Computed properties of NaCu2PSe4 (I-42m)

This crystal was built from AgCu2PSe4 (I-42m) by replacing Ag by Na.

Method
The geometry is from r2SCAN (our DFT code, 500 eV cutoff) under symmetry constraints. Values from the hybrid HSE06 (our DFT code) and PBEsol (our DFT code) follow a separate relaxation.

Computing times, on virtual CPUs of a shared AMD EPYC server
Method | k-points | One run
r2SCAN (our DFT code) | 6×6×6 | 67 s on 1 CPU
PBEsol (our DFT code) | 6×6×6 | 80 s on 1 CPU
r2SCAN+D4+SOC (our DFT code) | 6×6×6 | 75 s on 2 CPUs
HLE17 (VASP) | 6×6×6 | not given
r2SCANh (our DFT code) | 3×3×3 | 70 s on 1 CPU
HSE06 (our DFT code) | 3×3×3 | 52 s on 1 CPU
One run is the wall time to compute the 8-atom cell from scratch, at fixed geometry with those k-points, plus any analysis of its bands, orbitals and charges, which differs between methods. Semilocal runs correct the energies, forces and stresses of r2SCANh (our DFT code) and HSE06 (our DFT code) for a coarse k-mesh, and a single run's time leaves them out.

The formation energy's elemental references include orthorhombic P. The HSE06 k-mesh is coarse, which can put its gap about 0.1 eV off.

Structure
The crystal is tetragonal, I-42m (No. 121), with a = 6.100 Å, c = 9.616 Å. Its sites are P 2b (0, 0, 1/2); Cu 4d (0, 1/2, 1/4); Se 8i (0.290, 0.290, 0.138); Na 2a (0, 0, 0). Na has 4 Se at 2.83 Å; Cu has 4 Se at 2.44 Å; P has 4 Se at 2.24 Å.

Stability
At 0 K, r2SCAN finds no imaginary vibration at the zone centre, though PBEsol finds a vibration that is very soft or unstable.

Properties
Band gap (eV): r2SCAN gives 1.14, HSE06 gives 2.01, PBEsol gives 0.73
Formation energy (eV/atom): r2SCAN gives −0.422, HSE06 gives −0.465, PBEsol gives −0.317
Volume per atom (Å³): r2SCAN gives 22.36, HSE06 gives 22.74, PBEsol gives 21.90
Harmonic-mean electron mass (m_e): r2SCAN gives 0.189, HSE06 gives 0.204, PBEsol gives 0.136
Harmonic-mean hole mass (m_e): r2SCAN gives 0.76, HSE06 gives 0.72, PBEsol gives 0.73

In r2SCAN the gap is indirect; the valence edge is mainly Se p and Cu d; the conduction edge is mainly Se p, Se s and Cu s. HLE17 in the program VASP disagrees on the harmonic-mean electron mass, giving 0.301 m_e.